Crystal record: Mn3Co4Ga (P4/mmm)

Mn3Co4Ga was modelled from Fe3Co4Ga (P4/mmm) by replacing Fe by Mn.

The geometry is from PBEsol (VASP, 500 eV cutoff) under symmetry constraints. Values from the machine-learned potential MACE-MPA-0 follow a separate relaxation.

Computing times, on virtual CPUs of a shared Intel Xeon server
Method | k-points | One run
PBEsol (VASP) | 10×10×7 | not given
r2SCAN (GPAW) | 10×10×7 | 8.9 min on 8 CPUs
MACE-MPA-0 | n/a | under 1 s on 1 CPU
PBEsol+DMFT (w2dynamics) | 12×12×8 | not given
One run is the wall time to compute the 8-atom cell from scratch, at fixed geometry with those k-points, plus any analysis of its bands, orbitals and charges, which differs between methods. DMFT's k-points and times are for primitive cells, which can have fewer atoms, and one run covers its bands and all the iterations of its loop.

The formation energy's elemental references include antiferromagnetic fcc Mn. The anisotropy is the energy with the spins across an axis, as a mean over such directions, less that with them along it. Here that axis is the crystal's main axis of symmetry. It is the spin-orbit part alone, with no dipolar or shape energy, for a perfectly ordered crystal at 0 K, from the magnetic force theorem on a finer k-mesh than the one listed (in the first method, 16×16×12). In tests on 17 metals, PBEsol gave the measured sign for 16, but came within a factor of two for only 10. Bulk Mn3Co4Ga was computed with parallel spins. At its relaxed geometry under PBEsol, one antiparallel start ends about 70 meV per magnetic atom higher, and no other order was tried.

The crystal is tetragonal (P4/mmm). Its primitive cell in fractional coordinates:
a, b, c = 3.966, 3.966, 5.655 Å; α, β, γ = 90°, 90°, 90°
Mn 0 0 0
Mn 0 0 0.5
Mn 0.5 0.5 0
Co 0 0.5 0.2414
Co 0 0.5 0.7586
Co 0.5 0 0.2414
Co 0.5 0 0.7586
Ga 0.5 0.5 0.5

At 0 K, MACE-MPA-0 finds no imaginary vibration in a supercell of 64 atoms.

Method | Formation energy (eV/atom) | Spin moment per atom (μB) | Volume per atom (Å³) | Magnetocrystalline anisotropy (positive for an easy axis), in meV/atom
PBEsol | −0.117 | 1.50 | 11.12 | −0.007
MACE-MPA-0 | −0.151 | n/a | 11.90 | n/a

It has no band gap in PBEsol, and the states at the Fermi level are mainly Mn d and Co d. Dynamical mean-field theory (PBEsol+DMFT in w2dynamics; U = 7.3 eV and J = 0.88 eV on Co d; U = 6 eV and J = 0.76 eV on Mn d) describes the paramagnet at 600 K. Such results depend on U and J. The paramagnet is a bad metal, in which d electrons of Mn scatter too strongly to form quasiparticles, so it has no mass enhancement. It has unscreened d moments of up to 3.3 μB.